MnRuSi4 (P4/mmm)

MnRuSi4 was modelled from MnFeSi4 (P4/mmm) by replacing Fe by Ru.

The geometry is from PBEsol (VASP, 500 eV cutoff) under symmetry constraints. Values from the machine-learned potential MACE-MPA-0 follow a separate relaxation.

Computing times, on virtual CPUs of a shared Intel Xeon server
Method | k-points | One run
PBEsol (VASP) | 13×13×4 | not given
r2SCAN (Quantum ESPRESSO) | 13×13×4 | 6.5 min on 4 CPUs
RPA@PBEsol (VASP) | n/a | not given
MACE-MPA-0 | n/a | under 1 s on 1 CPU
One run is the wall time to compute the 6-atom cell from scratch, at fixed geometry with those k-points, plus any analysis of its bands, orbitals and charges, which differs between methods. The RPA's time for a cell covers about twenty starts of its program, on the primitive cell and several k-meshes, which count as one run.

The properties listed below are for a state with no moment on Mn. The formation energy's elemental references include antiferromagnetic fcc Mn. The density of states is a broadened average over interpolated bands, and can be 20% or more from the value at the Fermi level itself.

Tetragonal, P4/mmm (No. 123), with a = 2.795 Å, c = 10.308 Å
Si 2h (1/2, 1/2, 0.1283), 2h (1/2, 1/2, 0.3549)
Mn 1a (0, 0, 0)
Ru 1b (0, 0, 1/2)

Formation energy (eV/atom): PBEsol gives −0.457, MACE-MPA-0 gives −0.393
Volume per atom (Å³): PBEsol gives 13.42, MACE-MPA-0 gives 13.69
Bulk modulus (GPa): MACE-MPA-0 gives 183
Density of states at E_F (states/eV per atom): PBEsol gives 0.45

It has no band gap in PBEsol, and the states at the Fermi level are mainly Mn d. The hybrid HSE06 in the program VASP has no result, as it failed a test of convergence.

At 0 K, MACE-MPA-0 finds no imaginary vibration in a supercell of 24 atoms. The RPA's numerical error is about 5 meV per atom in a crystal with a clear gap and 15 in one without (40 in a magnetic metal), or at times three times that, so it doesn't resolve smaller differences. Its formation energies count from magnetic elements whose own energies can be 0.1 to 0.2 eV per atom off. In RPA@PBEsol (VASP), at the PBEsol geometry and so with some strain energy, this crystal's formation energy from the elements is −0.303 eV/atom.